Relaxed structures from a DFT study of Ni on Mo's site in MoS2 (R3m)

They can include metastable forms and reference structures, such as a clean host or a free molecule. Learned potentials proposed many of the starting structures, and made any amorphous part.

A periodic cell (Mo15NiS32, charge -3, atomic moments summing to 2.6 μB), relaxed in r2SCAN+rVV10:
48
Lattice="6.3508 -3.6667 -6.1949 0 7.3333 -6.1949 6.3508 3.6667 6.1949" pbc="T T T"
S 4.784 0.985 -7.792
S 6.377 3.699 -7.76
S 3.196 3.702 -7.739
S 1.575 6.475 -7.606
S 11.178 6.472 -7.608
Mo 4.803 -0.869 -6.288
Mo 3.222 1.858 -6.204
Mo 6.379 1.859 -6.224
Mo 4.801 4.593 -6.189
Mo 7.956 4.593 -6.189
Mo 3.272 7.343 -6.176
Mo 6.38 7.328 -6.2
Mo 9.486 7.34 -6.175
Mo 1.666 4.575 -6.135
Mo 11.09 4.574 -6.134
S 6.38 -1.989 -4.895
S 4.814 0.905 -4.673
S 7.944 0.905 -4.673
S 3.25 3.645 -4.61
S 9.506 3.644 -4.609
S 6.378 3.669 -4.641
S 4.823 6.421 -4.622
S 7.934 6.421 -4.62
S 1.747 6.373 -4.532
S 11.007 6.37 -4.531
S 0.028 2.011 -1.706
S 4.801 -0.914 -1.56
S 7.955 -0.915 -1.561
S 3.207 1.823 -1.572
S 6.379 1.842 -1.559
S 9.551 1.822 -1.571
S 4.795 4.616 -1.554
S 7.961 4.616 -1.554
S 1.621 4.652 -1.597
S 3.207 7.368 -1.545
S 6.378 7.39 -1.501
Mo 1.608 2.797 -0.093
Mo 4.784 2.768 -0.016
Mo 7.975 2.767 -0.016
Mo 3.185 5.525 -0.009
Mo 6.379 5.524 0.015
Ni 6.375 10.451 0.265
S 3.171 1.866 1.519
S 6.38 1.852 1.535
S 9.589 1.865 1.518
S 4.78 4.593 1.547
S 7.978 4.593 1.547
S 6.378 7.345 1.579

A periodic cell (Mo15NiS32, charge -4), relaxed in r2SCAN+rVV10:
48
Lattice="6.3508 -3.6667 -6.1949 0 7.3333 -6.1949 6.3508 3.6667 6.1949" pbc="T T T"
S 9.461 3.625 -7.782
S 6.329 3.651 -7.753
S 4.767 6.387 -7.775
S 7.895 6.387 -7.775
S 11.061 6.38 -7.753
S 7.898 0.908 -7.739
S 6.33 -1.872 -7.619
Mo 3.189 1.839 -6.187
Mo 6.332 1.834 -6.18
Mo 9.474 1.84 -6.189
Mo 11.033 4.495 -6.232
Mo 4.752 4.566 -6.201
Mo 7.911 4.565 -6.203
Mo 3.238 7.311 -6.204
Mo 6.332 7.276 -6.194
Mo 9.425 7.312 -6.205
Mo 4.747 -0.877 -6.147
Mo 7.913 -0.874 -6.149
S 11.158 6.441 -4.784
S 1.496 6.451 -4.79
S 6.333 -1.722 -4.555
S 4.746 0.947 -4.607
S 7.917 0.949 -4.608
S 3.168 3.657 -4.631
S 6.332 3.67 -4.636
S 9.494 3.657 -4.634
S 4.757 6.382 -4.621
S 7.907 6.381 -4.623
S 6.331 7.286 -1.564
S 9.55 7.291 -1.585
S 7.947 10.049 -1.555
S 3.119 1.831 -1.519
S 6.33 1.812 -1.533
S 9.541 1.831 -1.519
S 4.729 4.558 -1.54
S 7.933 4.559 -1.539
S 11.112 4.571 -1.541
Ni 6.33 10.258 -0.121
Mo 4.731 2.728 0.013
Mo 7.932 2.728 0.013
Mo 6.332 5.475 -0.001
Mo 7.979 8.163 -0.036
S 6.331 7.315 1.524
S 3.142 1.804 1.555
S 6.331 1.803 1.553
S 9.518 1.803 1.557
S 4.735 4.572 1.556
S 7.926 4.571 1.556

A periodic cell (Mo15NiS32, charge -4), relaxed in r2SCAN+rVV10:
48
Lattice="6.3508 -3.6667 -6.1949 0 7.3333 -6.1949 6.3508 3.6667 6.1949" pbc="T T T"
S 6.364 3.664 -7.75
S 9.514 3.682 -7.729
S 7.963 6.394 -7.726
S 11.255 6.486 -7.459
Mo 6.357 1.822 -6.209
Mo 9.496 1.838 -6.188
Mo 3.231 1.857 -6.209
Mo 1.658 4.518 -6.222
Mo 4.768 4.573 -6.209
Mo 7.927 4.564 -6.166
Mo 6.361 7.299 -6.189
Mo 11.039 4.554 -6.118
Mo 9.474 7.298 -6.106
S 6.347 -1.937 -4.821
S 1.479 6.456 -4.834
S 4.787 0.922 -4.627
S 7.93 0.895 -4.637
S 6.332 3.648 -4.641
S 9.471 3.614 -4.59
S 3.202 3.671 -4.629
S 4.76 6.408 -4.645
S 7.886 6.386 -4.583
S 10.962 6.321 -4.475
S 1.651 -0.943 -1.601
S 4.826 -0.931 -1.589
S 0.009 1.91 -1.611
S 3.224 1.855 -1.585
S 1.6 4.63 -1.599
S 11.129 4.598 -1.594
S 9.559 7.323 -1.597
S 6.384 1.826 -1.541
S 9.536 1.776 -1.512
S 4.775 4.608 -1.544
S 7.954 4.59 -1.537
S 6.307 7.376 -1.512
Ni 0.582 0.342 -0.197
Mo 3.267 -0.003 -0.058
Mo 1.632 2.819 -0.059
Mo 7.96 2.743 0.015
Mo 4.783 2.755 -0.011
Mo 11.085 2.821 -0.021
Mo 6.36 5.52 0.011
S 3.189 1.832 1.514
S 7.971 4.601 1.544
S 6.373 7.364 1.549
S 6.357 1.831 1.551
S 9.555 1.839 1.568
S 4.767 4.583 1.552

A periodic cell (Mo15NiS32, charge -2, atomic moments summing to 1.8 μB), relaxed in r2SCAN+rVV10:
48
Lattice="6.3508 -3.6667 -6.1949 0 7.3333 -6.1949 6.3508 3.6667 6.1949" pbc="T T T"
S 4.78 0.99 -7.795
S 6.377 3.708 -7.755
S 3.196 3.704 -7.743
S 1.518 6.498 -7.553
S 11.237 6.497 -7.554
Mo 4.801 -0.866 -6.29
Mo 3.218 1.859 -6.206
Mo 6.379 1.862 -6.228
Mo 4.795 4.597 -6.186
Mo 7.962 4.597 -6.186
Mo 6.379 7.325 -6.197
Mo 1.661 4.55 -6.134
Mo 11.096 4.55 -6.135
S 6.38 -1.965 -4.889
S 4.812 0.91 -4.678
S 7.946 0.911 -4.678
S 3.249 3.644 -4.605
S 9.508 3.645 -4.605
S 6.379 3.67 -4.642
S 1.685 6.377 -4.568
S 4.819 6.422 -4.614
S 7.938 6.421 -4.614
S 11.071 6.376 -4.568
S 0.028 2.014 -1.705
S 4.795 -0.915 -1.56
S 7.961 -0.915 -1.56
S 3.206 1.826 -1.576
S 6.378 1.837 -1.559
S 9.551 1.826 -1.576
S 4.794 4.608 -1.556
S 7.962 4.608 -1.556
S 1.625 4.657 -1.6
S 3.208 7.371 -1.549
S 6.378 7.369 -1.506
Mo 1.607 2.801 -0.094
Mo 3.271 0.019 0.024
Mo 9.487 0.018 0.024
Mo 4.784 2.763 -0.018
Mo 7.975 2.763 -0.019
Mo 3.189 5.526 -0.011
Mo 6.379 5.51 0.013
Ni 6.378 10.429 0.232
S 6.379 1.85 1.534
S 3.168 1.871 1.52
S 9.59 1.871 1.52
S 4.778 4.587 1.546
S 7.979 4.586 1.546
S 6.378 7.318 1.585

A periodic cell (Mo31NiS64, atomic moments summing to 1.7 μB), relaxed in r2SCAN+rVV10:
96
Lattice="-12.7017 0 0 -6.3508 -11 0 -6.3508 -3.6667 12.3898" pbc="T T T"
Mo -11.113 -8.252 0.015
Mo -12.706 -5.495 0.016
Mo -3.185 -5.506 0.002
Mo -4.773 -2.754 0.035
Mo -6.358 -0.001 0.003
Mo -9.544 -11.017 0.121
Mo -14.318 -2.758 0.129
S -6.362 -9.281 1.375
S -11.229 -0.863 1.371
S -15.904 -9.18 1.492
S -4.781 -6.439 1.542
S -7.969 -0.916 1.54
S -12.719 -9.164 1.555
S -9.513 -9.141 1.586
S -14.298 -6.43 1.556
S -11.109 -6.412 1.563
S -7.931 -6.409 1.552
S -12.674 -3.668 1.589
S -9.518 -3.661 1.552
S -6.376 -3.678 1.559
S -3.224 -3.717 1.603
S -4.825 -0.929 1.601
S -1.757 -1.02 1.768
S -19.06 -11.004 4.642
S -15.887 -11.005 4.641
S -12.708 -11.003 4.642
S -9.538 -11.002 4.641
S -17.473 -8.256 4.642
S -14.297 -8.255 4.641
S -11.121 -8.255 4.641
S -7.939 -8.255 4.64
S -15.882 -5.505 4.642
S -12.71 -5.503 4.642
S -9.53 -5.502 4.64
S -6.352 -5.504 4.641
S -14.297 -2.759 4.641
S -4.767 -2.753 4.639
S -11.119 -2.748 4.641
S -7.942 -2.75 4.642
Mo -17.476 -10.089 6.198
Mo -14.296 -10.087 6.195
Mo -11.12 -10.087 6.198
Mo -7.949 -10.089 6.194
Mo -15.884 -7.336 6.196
Mo -12.707 -7.335 6.194
Mo -9.532 -7.336 6.191
Mo -6.357 -7.336 6.196
Mo -14.296 -4.586 6.198
Mo -11.12 -4.586 6.191
Mo -7.941 -4.585 6.191
Mo -4.768 -4.584 6.195
Mo -12.713 -1.838 6.194
Mo -9.533 -1.837 6.196
Mo -6.354 -1.837 6.195
Mo -3.181 -1.836 6.193
S -19.061 -11.005 7.749
S -14.296 -8.254 7.748
S -11.118 -8.25 7.749
S -7.945 -8.254 7.747
S -12.705 -5.504 7.749
S -9.527 -5.5 7.745
S -6.359 -5.502 7.749
S -11.121 -2.753 7.747
S -7.944 -2.756 7.748
S -15.884 -11.004 7.75
S -12.71 -11.003 7.75
S -9.533 -11.004 7.753
S -17.472 -8.254 7.75
S -15.884 -5.506 7.751
S -14.296 -2.754 7.753
S -4.767 -2.753 7.75
S -22.202 -12.816 10.787
S -19.034 -12.833 10.837
S -12.691 -12.756 10.756
S -20.632 -10.065 10.836
S -17.473 -10.086 10.846
S -14.297 -10.059 10.808
S -11.103 -10.029 10.8
S -15.863 -7.349 10.808
S -12.685 -7.321 10.834
S -17.401 -4.609 10.762
S -14.24 -4.596 10.802
S -15.876 -12.88 10.88
S -19.095 -7.306 10.882
S -9.501 -7.291 10.887
S -11.066 -4.582 10.886
S -7.77 -4.485 11.092
Ni -24.979 -14.417 12.142
Mo -11.119 -11.869 12.316
Mo -15.842 -3.688 12.318
Mo -20.641 -11.913 12.372
Mo -14.311 -11.867 12.362
Mo -15.876 -9.164 12.384
Mo -12.703 -9.162 12.376
Mo -17.436 -6.458 12.365
Mo -14.29 -6.415 12.377

A periodic cell (Mo31NiS64, charge -1, atomic moments summing to 0.8 μB), relaxed in r2SCAN+rVV10:
96
Lattice="-12.7017 0 0 -6.3508 -11 0 -6.3508 -3.6667 12.3898" pbc="T T T"
Mo -15.811 -10.983 0.027
Mo -9.591 -10.979 0.026
Mo -12.703 -5.501 0.02
Mo -3.18 -5.495 -0.001
Mo -7.936 -2.755 0.018
Mo -4.765 -2.756 0.017
Mo -6.351 -0.019 0.005
Mo -11.06 -2.773 0.075
Mo -1.645 -2.772 0.075
Ni -12.7 -0.555 0.262
S -6.352 -9.413 1.279
S -12.703 -9.165 1.542
S -15.91 -9.142 1.521
S -9.497 -9.14 1.523
S -7.917 -6.471 1.51
S -4.787 -6.472 1.509
S -14.3 -6.43 1.554
S -11.105 -6.428 1.551
S -12.702 -3.693 1.601
S -9.478 -3.713 1.594
S -6.35 -3.692 1.559
S -3.221 -3.712 1.594
S -11.037 -0.978 1.64
S -1.662 -0.973 1.639
S -7.913 -0.923 1.587
S -4.787 -0.921 1.584
S -19.053 -11.003 4.648
S -15.877 -11.004 4.649
S -12.701 -11.001 4.641
S -9.527 -11.004 4.649
S -17.469 -8.26 4.646
S -14.291 -8.255 4.643
S -11.112 -8.255 4.644
S -7.935 -8.26 4.647
S -15.88 -5.506 4.648
S -12.702 -5.506 4.646
S -9.524 -5.506 4.648
S -6.351 -5.506 4.648
S -14.292 -2.757 4.645
S -11.111 -2.758 4.646
S -7.936 -2.752 4.648
S -4.766 -2.752 4.647
Mo -12.703 -12.832 6.202
Mo -20.639 -10.09 6.203
Mo -17.467 -10.089 6.203
Mo -14.288 -10.087 6.198
Mo -11.116 -10.087 6.199
Mo -19.053 -7.341 6.202
Mo -15.879 -7.338 6.2
Mo -12.702 -7.337 6.198
Mo -9.526 -7.338 6.2
Mo -14.289 -4.589 6.201
Mo -11.116 -4.589 6.202
Mo -7.939 -4.585 6.2
Mo -4.765 -4.585 6.2
Mo -15.878 -1.839 6.202
Mo -12.703 -1.843 6.199
Mo -9.527 -1.839 6.202
S -19.053 -11.01 7.758
S -15.874 -11.005 7.759
S -12.702 -10.997 7.756
S -9.53 -11.005 7.759
S -17.465 -8.255 7.756
S -14.29 -8.254 7.754
S -11.114 -8.253 7.754
S -7.939 -8.255 7.757
S -15.882 -5.504 7.757
S -12.702 -5.507 7.756
S -9.522 -5.504 7.758
S -6.352 -5.504 7.753
S -14.29 -2.757 7.756
S -11.115 -2.757 7.757
S -7.937 -2.753 7.758
S -4.766 -2.753 7.758
S -12.704 -12.685 10.661
S -22.206 -12.853 10.802
S -15.9 -12.851 10.802
S -19.054 -12.845 10.834
S -20.633 -10.068 10.838
S -17.473 -10.068 10.839
S -14.303 -10.039 10.797
S -11.099 -10.04 10.799
S -12.701 -7.316 10.841
S -9.521 -7.313 10.849
S -14.286 -4.598 10.84
S -11.116 -4.597 10.84
S -19.053 -7.296 10.906
S -15.883 -7.314 10.854
S -17.56 -4.513 11.043
S -7.836 -4.508 11.044
Mo -14.294 -11.915 12.277
Mo -11.115 -11.916 12.274
Mo -20.646 -11.915 12.377
Mo -17.463 -11.914 12.376
Mo -15.87 -9.164 12.387
Mo -12.702 -9.166 12.362

A periodic cell (Mo31NiS64, charge -2, atomic moments summing to 1.7 μB), relaxed in r2SCAN+rVV10:
96
Lattice="-12.7017 0 0 -6.3508 -11 0 -6.3508 -3.6667 12.3898" pbc="T T T"
Mo -15.827 -10.989 -0.001
Mo -9.579 -10.992 -0.001
Mo -14.298 -8.252 0.005
Mo -11.105 -8.252 0.004
Mo -7.928 -8.201 0.016
Mo -4.772 -8.204 0.017
Mo -12.701 -5.519 0.001
Mo -9.517 -5.492 0.002
Mo -6.352 -5.479 0.005
Mo -3.186 -5.492 0.002
Mo -7.936 -2.749 -0.001
Mo -6.351 -0.017 0.001
S -12.702 -3.683 1.54
S -11.145 -0.917 1.489
S -1.56 -0.918 1.49
S -15.895 -9.167 1.553
S -12.702 -9.173 1.552
S -9.508 -9.168 1.552
S -6.352 -9.094 1.566
S -14.294 -6.421 1.556
S -11.109 -6.422 1.557
S -7.938 -6.382 1.568
S -4.765 -6.384 1.568
S -9.505 -3.675 1.57
S -6.351 -3.653 1.558
S -3.198 -3.676 1.57
S -7.934 -0.923 1.566
S -4.77 -0.924 1.566
S -19.053 -10.997 4.631
S -15.879 -11.001 4.635
S -12.702 -11 4.635
S -9.526 -11.001 4.635
S -17.466 -8.247 4.632
S -14.291 -8.249 4.635
S -11.113 -8.249 4.635
S -7.939 -8.247 4.632
S -15.878 -5.498 4.638
S -12.702 -5.497 4.636
S -9.526 -5.498 4.639
S -6.351 -5.497 4.637
S -14.291 -2.747 4.635
S -11.114 -2.747 4.635
S -7.938 -2.748 4.64
S -4.765 -2.748 4.64
Mo -19.053 -12.829 6.19
Mo -12.702 -12.831 6.195
Mo -17.466 -10.081 6.188
Mo -14.289 -10.084 6.189
Mo -11.116 -10.084 6.19
Mo -7.938 -10.081 6.188
Mo -15.878 -7.332 6.192
Mo -12.702 -7.332 6.189
Mo -9.526 -7.332 6.192
Mo -6.351 -7.332 6.188
Mo -14.29 -4.581 6.192
Mo -11.114 -4.581 6.192
Mo -7.938 -4.581 6.194
Mo -4.764 -4.581 6.194
Mo -9.526 -1.833 6.193
Mo -3.176 -1.832 6.193
S -19.053 -10.997 7.745
S -15.878 -10.997 7.746
S -9.527 -10.997 7.746
S -17.466 -8.249 7.746
S -14.289 -8.25 7.744
S -11.116 -8.25 7.744
S -7.938 -8.249 7.746
S -15.878 -5.498 7.749
S -12.702 -5.499 7.746
S -9.526 -5.498 7.749
S -6.351 -5.501 7.749
S -14.289 -2.747 7.748
S -11.115 -2.747 7.748
S -12.703 -10.999 7.75
S -7.938 -2.747 7.753
S -4.765 -2.747 7.753
S -19.053 -12.836 10.846
S -20.647 -10.091 10.84
S -17.459 -10.091 10.839
S -14.284 -10.062 10.837
S -11.12 -10.064 10.837
S -19.053 -7.357 10.844
S -15.851 -7.349 10.817
S -12.702 -7.326 10.834
S -9.553 -7.35 10.816
S -14.283 -4.588 10.824
S -11.122 -4.589 10.823
S -22.252 -12.827 10.851
S -15.853 -12.828 10.851
S -12.703 -12.804 10.891
S -17.478 -4.595 10.875
S -7.928 -4.596 10.875
Mo -17.409 -6.475 12.384
Mo -7.995 -6.476 12.383
Mo -11.117 -6.416 12.388
Ni -19.054 -4.317 12.366

A periodic cell (Mo31NiS64, atomic moments summing to 1.8 μB), relaxed in r2SCAN+rVV10:
96
Lattice="-12.7017 0 0 -6.3508 -11 0 -6.3508 -3.6667 12.3898" pbc="T T T"
Mo -12.707 -11 0.004
Mo -11.114 -8.253 0.016
Mo -12.706 -5.497 0.017
Mo -3.178 -5.501 0.003
Mo -4.772 -2.753 0.033
Mo -9.549 -11.016 0.12
Mo -14.317 -2.759 0.124
S -6.363 -9.278 1.373
S -11.223 -0.865 1.372
S -15.901 -9.179 1.493
S -4.779 -6.436 1.537
S -7.966 -0.917 1.538
S -12.717 -9.164 1.558
S -9.515 -9.143 1.587
S -14.297 -6.43 1.558
S -11.109 -6.413 1.563
S -7.931 -6.409 1.55
S -12.678 -3.668 1.589
S -9.518 -3.66 1.551
S -6.374 -3.677 1.556
S -3.224 -3.714 1.603
S -4.827 -0.931 1.603
S -1.759 -1.017 1.758
S -19.059 -11.004 4.641
S -15.889 -11.005 4.64
S -12.71 -11.002 4.645
S -9.537 -11 4.644
S -17.475 -8.257 4.64
S -14.298 -8.255 4.642
S -11.12 -8.253 4.642
S -7.94 -8.254 4.638
S -15.883 -5.506 4.645
S -12.708 -5.503 4.642
S -9.53 -5.502 4.636
S -6.355 -5.504 4.64
S -14.295 -2.759 4.644
S -7.944 -2.751 4.641
S -4.769 -2.753 4.643
S -11.118 -2.748 4.639
Mo -17.473 -10.088 6.199
Mo -14.3 -10.088 6.197
Mo -11.122 -10.084 6.199
Mo -7.944 -10.086 6.195
Mo -15.886 -7.341 6.197
Mo -12.708 -7.337 6.195
Mo -9.529 -7.334 6.192
Mo -6.356 -7.336 6.196
Mo -14.294 -4.59 6.199
Mo -11.116 -4.586 6.191
Mo -7.944 -4.586 6.192
Mo -4.77 -4.588 6.197
Mo -12.707 -1.837 6.194
Mo -9.531 -1.837 6.197
Mo -6.359 -1.836 6.197
Mo -3.18 -1.836 6.193
S -9.532 -11.002 7.75
S -14.295 -8.253 7.749
S -7.946 -8.252 7.75
S -11.116 -8.248 7.749
S -12.701 -5.503 7.749
S -14.294 -2.754 7.749
S -11.12 -2.755 7.75
S -4.768 -2.752 7.747
S -19.062 -11.005 7.751
S -15.886 -11.006 7.754
S -12.71 -11.002 7.751
S -17.475 -8.254 7.754
S -15.883 -5.505 7.751
S -9.528 -5.501 7.75
S -6.361 -5.502 7.751
S -7.945 -2.757 7.752
S -22.201 -12.816 10.786
S -19.035 -12.834 10.835
S -12.69 -12.757 10.76
S -20.633 -10.066 10.835
S -17.474 -10.087 10.846
S -14.299 -10.058 10.807
S -11.102 -10.028 10.801
S -15.863 -7.35 10.807
S -12.686 -7.321 10.833
S -17.398 -4.607 10.763
S -14.239 -4.597 10.8
S -15.879 -12.88 10.875
S -19.096 -7.309 10.878
S -9.504 -7.292 10.884
S -11.07 -4.582 10.883
S -7.776 -4.487 11.09
Ni -24.978 -14.418 12.143
Mo -11.114 -11.87 12.318
Mo -15.839 -3.687 12.319
Mo -20.636 -11.913 12.371
Mo -14.317 -11.87 12.361
Mo -15.876 -9.163 12.383
Mo -12.704 -9.162 12.374
Mo -17.44 -6.461 12.363
Mo -14.289 -6.417 12.375

A periodic cell (Mo31NiS64, charge -3, atomic moments summing to 0.9 μB), relaxed in r2SCAN+rVV10:
96
Lattice="-12.7017 0 0 -6.3508 -11 0 -6.3508 -3.6667 12.3898" pbc="T T T"
Mo -15.792 -10.986 0.035
Mo -9.611 -10.985 0.034
Mo -12.701 -5.5 0.02
Mo -9.51 -5.487 0.001
Mo -3.192 -5.487 0
Mo -7.936 -2.746 0.017
Mo -4.766 -2.746 0.017
Mo -6.351 -0.027 0.011
Mo -11.064 -2.794 0.07
Mo -1.637 -2.793 0.07
Ni -12.701 -0.586 0.241
S -6.352 -9.351 1.298
S -12.702 -9.166 1.548
S -15.911 -9.135 1.528
S -9.493 -9.135 1.528
S -7.917 -6.441 1.527
S -4.785 -6.441 1.526
S -14.302 -6.421 1.555
S -11.102 -6.421 1.556
S -12.702 -3.692 1.596
S -9.482 -3.699 1.596
S -6.351 -3.679 1.557
S -3.22 -3.699 1.596
S -11.044 -0.959 1.633
S -1.656 -0.958 1.631
S -7.911 -0.927 1.596
S -4.79 -0.926 1.596
S -19.054 -10.999 4.631
S -15.877 -11 4.643
S -12.703 -10.999 4.64
S -9.529 -11 4.644
S -17.471 -8.253 4.635
S -7.934 -8.253 4.635
S -14.292 -8.249 4.639
S -11.113 -8.249 4.64
S -15.882 -5.5 4.642
S -12.703 -5.5 4.642
S -9.523 -5.5 4.643
S -6.351 -5.5 4.639
S -14.293 -2.753 4.642
S -11.113 -2.753 4.643
S -7.937 -2.749 4.645
S -4.766 -2.749 4.645
Mo -19.054 -12.831 6.193
Mo -12.702 -12.828 6.203
Mo -20.638 -10.084 6.195
Mo -17.469 -10.084 6.195
Mo -14.286 -10.082 6.197
Mo -11.119 -10.082 6.197
Mo -15.883 -7.334 6.196
Mo -12.703 -7.333 6.195
Mo -9.522 -7.334 6.196
Mo -6.352 -7.334 6.196
Mo -14.293 -4.586 6.199
Mo -11.113 -4.586 6.199
Mo -7.935 -4.584 6.199
Mo -4.768 -4.583 6.199
Mo -9.526 -1.835 6.198
Mo -3.178 -1.834 6.199
S -19.054 -11.002 7.754
S -15.878 -10.999 7.753
S -12.703 -10.996 7.758
S -9.528 -10.999 7.754
S -17.468 -8.251 7.753
S -7.937 -8.251 7.753
S -14.292 -8.246 7.752
S -11.114 -8.246 7.752
S -15.883 -5.5 7.757
S -12.703 -5.5 7.754
S -9.522 -5.499 7.757
S -6.352 -5.501 7.759
S -14.289 -2.752 7.752
S -11.117 -2.751 7.752
S -7.938 -2.748 7.76
S -4.766 -2.749 7.76
S -12.702 -12.696 10.682
S -22.214 -12.848 10.826
S -19.053 -12.844 10.845
S -15.892 -12.848 10.825
S -20.637 -10.069 10.845
S -17.468 -10.07 10.844
S -14.299 -10.034 10.798
S -11.105 -10.035 10.798
S -15.88 -7.31 10.848
S -12.702 -7.31 10.841
S -9.524 -7.31 10.847
S -14.288 -4.594 10.834
S -11.117 -4.594 10.833
S -19.052 -7.308 10.897
S -17.56 -4.497 11.045
S -7.842 -4.495 11.045
Mo -14.303 -11.881 12.306
Mo -11.101 -11.882 12.306
Mo -20.645 -11.912 12.385
Mo -17.461 -11.912 12.385
Mo -12.702 -9.156 12.366

A periodic cell (Mo31NiS64, charge -1, atomic moments summing to 0.9 μB), relaxed in r2SCAN+rVV10:
96
Lattice="-12.7017 0 0 -6.3508 -11 0 -6.3508 -3.6667 12.3898" pbc="T T T"
Mo -15.81 -10.98 0.028
Mo -9.593 -10.976 0.028
Mo -12.702 -5.502 0.021
Mo -9.52 -5.501 -0.001
Mo -3.182 -5.501 -0.001
Mo -7.934 -2.755 0.019
Mo -4.767 -2.755 0.019
Mo -6.351 -0.017 0.01
Mo -11.056 -2.779 0.077
Mo -1.644 -2.777 0.076
Ni -12.7 -0.56 0.259
S -6.352 -9.407 1.28
S -12.703 -9.161 1.543
S -15.91 -9.14 1.522
S -9.496 -9.138 1.524
S -7.916 -6.468 1.513
S -4.787 -6.468 1.512
S -14.299 -6.428 1.555
S -11.105 -6.428 1.556
S -12.702 -3.694 1.603
S -9.476 -3.714 1.596
S -6.35 -3.691 1.56
S -3.224 -3.713 1.595
S -11.038 -0.98 1.639
S -1.661 -0.976 1.637
S -7.915 -0.924 1.588
S -4.785 -0.922 1.587
S -19.053 -11.002 4.644
S -15.877 -11.004 4.648
S -12.702 -11.002 4.645
S -9.527 -11.004 4.648
S -17.471 -8.259 4.642
S -14.293 -8.254 4.643
S -11.112 -8.254 4.644
S -7.934 -8.258 4.642
S -15.881 -5.506 4.645
S -12.702 -5.505 4.646
S -9.523 -5.506 4.646
S -6.351 -5.507 4.642
S -14.292 -2.758 4.647
S -11.112 -2.758 4.647
S -7.937 -2.753 4.648
S -4.766 -2.753 4.648
Mo -12.702 -12.834 6.204
Mo -20.64 -10.088 6.201
Mo -17.466 -10.088 6.201
Mo -14.289 -10.085 6.199
Mo -11.116 -10.085 6.199
Mo -19.053 -7.338 6.2
Mo -15.883 -7.339 6.199
Mo -12.702 -7.338 6.197
Mo -9.521 -7.339 6.199
Mo -14.293 -4.591 6.201
Mo -11.111 -4.591 6.201
Mo -7.935 -4.589 6.2
Mo -4.767 -4.589 6.2
Mo -15.879 -1.839 6.201
Mo -12.702 -1.838 6.197
Mo -9.525 -1.839 6.201
S -19.053 -11.008 7.756
S -15.876 -11.005 7.756
S -12.702 -10.998 7.754
S -9.528 -11.005 7.756
S -17.468 -8.255 7.757
S -14.291 -8.251 7.752
S -11.114 -8.251 7.752
S -7.937 -8.255 7.757
S -15.883 -5.504 7.758
S -12.702 -5.505 7.754
S -9.521 -5.504 7.758
S -6.351 -5.505 7.759
S -14.289 -2.757 7.753
S -11.116 -2.757 7.753
S -7.938 -2.755 7.758
S -4.765 -2.755 7.758
S -12.703 -12.688 10.665
S -22.207 -12.853 10.803
S -15.901 -12.851 10.802
S -19.054 -12.845 10.836
S -20.632 -10.068 10.838
S -17.474 -10.068 10.837
S -14.303 -10.038 10.795
S -11.101 -10.037 10.795
S -12.701 -7.316 10.84
S -14.287 -4.597 10.841
S -11.115 -4.596 10.841
S -19.052 -7.298 10.906
S -15.88 -7.317 10.853
S -9.523 -7.316 10.853
S -17.558 -4.518 11.043
S -7.841 -4.513 11.045
Mo -14.295 -11.911 12.279
Mo -11.113 -11.911 12.277
Mo -20.645 -11.912 12.376
Mo -17.462 -11.912 12.376
Mo -12.702 -9.165 12.363

A periodic cell (Mo31NiS64, charge +1, atomic moments summing to 0.9 μB), relaxed in r2SCAN+rVV10:
96
Lattice="-12.7017 0 0 -6.3508 -11 0 -6.3508 -3.6667 12.3898" pbc="T T T"
Mo -12.714 -10.994 0.004
Mo -11.107 -8.262 0.019
Mo -15.877 -5.502 0.005
Mo -12.708 -5.497 0.019
Mo -4.785 -2.757 0.034
Mo -14.326 -2.758 0.126
Mo -3.189 -0.045 0.132
S -6.341 -9.248 1.393
S -11.236 -0.845 1.377
S -15.896 -9.171 1.495
S -7.934 -6.413 1.541
S -4.777 -6.429 1.539
S -9.534 -3.654 1.545
S -7.975 -0.912 1.539
S -12.714 -9.163 1.561
S -9.501 -9.15 1.59
S -14.296 -6.43 1.562
S -11.112 -6.42 1.567
S -12.68 -3.669 1.595
S -6.386 -3.676 1.56
S -3.233 -3.721 1.606
S -4.846 -0.934 1.604
S -1.777 -1.026 1.762
S -19.058 -10.996 4.641
S -15.89 -10.999 4.638
S -12.714 -10.997 4.643
S -9.54 -10.997 4.639
S -17.475 -8.252 4.639
S -14.302 -8.251 4.64
S -11.123 -8.25 4.637
S -7.938 -8.248 4.635
S -15.885 -5.502 4.643
S -12.711 -5.499 4.637
S -9.531 -5.496 4.633
S -6.355 -5.5 4.637
S -14.298 -2.752 4.64
S -11.118 -2.74 4.634
S -7.947 -2.744 4.637
S -4.771 -2.747 4.64
Mo -15.883 -12.83 6.194
Mo -12.711 -12.831 6.194
Mo -17.472 -10.082 6.198
Mo -14.302 -10.082 6.195
Mo -11.123 -10.081 6.194
Mo -7.948 -10.082 6.19
Mo -15.887 -7.335 6.196
Mo -12.71 -7.331 6.19
Mo -9.531 -7.331 6.185
Mo -6.357 -7.331 6.194
Mo -14.296 -4.582 6.194
Mo -11.119 -4.578 6.185
Mo -7.943 -4.58 6.187
Mo -4.771 -4.582 6.193
Mo -12.71 -1.832 6.19
Mo -3.182 -1.831 6.19
S -19.064 -11 7.746
S -12.711 -10.996 7.747
S -9.534 -10.996 7.746
S -14.296 -8.248 7.747
S -11.118 -8.242 7.742
S -7.948 -8.247 7.743
S -15.884 -5.498 7.747
S -12.703 -5.497 7.742
S -9.531 -5.496 7.739
S -6.362 -5.497 7.747
S -7.947 -2.753 7.748
S -14.296 -2.748 7.746
S -11.121 -2.75 7.744
S -4.769 -2.747 7.744
S -15.887 -11.001 7.753
S -17.476 -8.248 7.753
S -12.674 -12.734 10.745
S -22.194 -12.81 10.785
S -19.03 -12.832 10.833
S -20.631 -10.065 10.834
S -17.477 -10.095 10.847
S -14.303 -10.063 10.819
S -11.1 -10.019 10.8
S -15.882 -7.342 10.818
S -12.697 -7.319 10.832
S -17.413 -4.584 10.763
S -14.249 -4.593 10.801
S -15.862 -12.883 10.882
S -19.093 -7.312 10.876
S -9.512 -7.295 10.885
S -11.076 -4.583 10.888
S -7.798 -4.504 11.089
Ni -25.008 -14.397 12.144
Mo -11.106 -11.861 12.317
Mo -15.847 -3.676 12.321
Mo -20.629 -11.91 12.372
Mo -14.295 -11.887 12.365
Mo -15.888 -9.167 12.385
Mo -12.705 -9.159 12.375
Mo -17.468 -6.443 12.369
Mo -14.299 -6.412 12.376
